Relaxed structures: PuGa3

In PuGa3, one Ga atom in 18 was replaced by Al, Zn or Pb. All runs used one cell of 24 atoms, in which the atoms and the lattice relaxed.

PuGa3 (P63/mmc), spin-polarized, not the ground state, relaxed in PBEsol:
{"group": "P6_3/mmc", "cell": {"a": 6.129, "c": 4.548}, "sites": [["Ga", "6h", 0.1532, 0.3064, 0.25], ["Pu", "2d", "1/3", "2/3", 0.75]]}

Al substituting for Ga in PuGa3 (P63/mmc), 1 in 18, spin-polarized, not the ground state, relaxed in PBEsol:
24
Lattice="6.1486 0 4.5549 -3.0736 5.2879 4.554 -3.0736 -5.2879 4.554" pbc="T T T"
Ga -1.406 -0.831 3.429
Ga 1.407 -0.831 3.421
Ga 0.004 1.624 3.419
Ga -1.646 -4.442 5.7
Pu -3.091 -1.749 5.696
Pu 3.093 -1.749 5.69
Al 0.001 -1.616 5.693
Ga -1.403 0.804 5.688
Ga 1.404 0.804 5.698
Ga 4.755 0.813 5.706
Pu 0.001 3.535 5.693
Ga -3.066 3.668 5.69
Pu -3.076 1.743 7.946
Ga 3.075 -3.66 7.97
Pu 0.004 -3.545 7.994
Ga -4.744 -0.808 7.978
Ga -1.406 -0.831 7.964
Ga 1.407 -0.831 7.956
Ga -0.003 1.624 7.966
Pu 3.075 1.756 7.97
Ga 1.671 4.48 7.961
Ga -0.007 -1.62 10.25
Ga -1.426 0.846 10.24
Ga 1.394 0.813 10.235

Zn substituting for Ga in PuGa3 (P63/mmc), 1 in 18, spin-polarized, not the ground state, relaxed in PBEsol:
24
Lattice="6.1468 0 4.5508 -3.0733 5.2843 4.5506 -3.0733 -5.2843 4.5506" pbc="T T T"
Ga -1.394 -0.826 3.446
Ga 1.407 -0.827 3.44
Ga 0.004 1.634 3.416
Ga -1.649 -4.446 5.702
Pu -3.104 -1.752 5.681
Pu 3.104 -1.752 5.695
Zn 0 -1.619 5.688
Ga -1.421 0.814 5.687
Ga 1.421 0.814 5.69
Ga 4.75 0.807 5.704
Pu 0 3.53 5.688
Ga -3.059 3.665 5.691
Ga -1.407 -0.827 7.936
Ga 1.394 -0.826 7.931
Pu -3.08 1.746 7.948
Ga 3.074 -3.668 7.964
Pu 0.007 -3.538 7.979
Ga -4.744 -0.811 7.968
Ga -0.004 1.634 7.961
Pu 3.074 1.753 7.964
Ga 1.671 4.473 7.959
Ga -0.014 -1.619 10.236
Ga -1.424 0.838 10.225
Ga 1.397 0.807 10.224

Pb substituting for Ga in PuGa3 (P63/mmc), 1 in 18, spin-polarized, not the ground state, relaxed in PBEsol:
24
Lattice="6.2095 0 4.5936 -3.1059 5.3279 4.5952 -3.1059 -5.3279 4.5952" pbc="T T T"
Ga -1.471 -0.798 3.375
Ga 1.456 -0.809 3.368
Ga 0.01 1.629 3.46
Ga -1.706 -4.528 5.73
Pu 3.138 -1.766 5.72
Pb -0.001 -1.677 5.743
Ga -1.447 0.883 5.722
Pu -0.001 3.564 5.743
Ga -3.1 3.683 5.738
Pu -3.14 -1.766 5.767
Ga 4.815 0.822 5.751
Ga 1.445 0.883 5.765
Ga 3.104 -3.673 8.04
Ga -4.811 -0.825 8.045
Ga -0.012 1.629 8.027
Pu -3.117 1.715 7.982
Pu 3.104 1.773 8.04
Ga 1.703 4.503 8.037
Pu 0.009 -3.613 8.1
Ga -1.458 -0.809 8.118
Ga 1.469 -0.798 8.111
Ga -0.008 -1.645 10.344
Ga 1.393 0.822 10.329
Ga -1.402 0.8 10.351
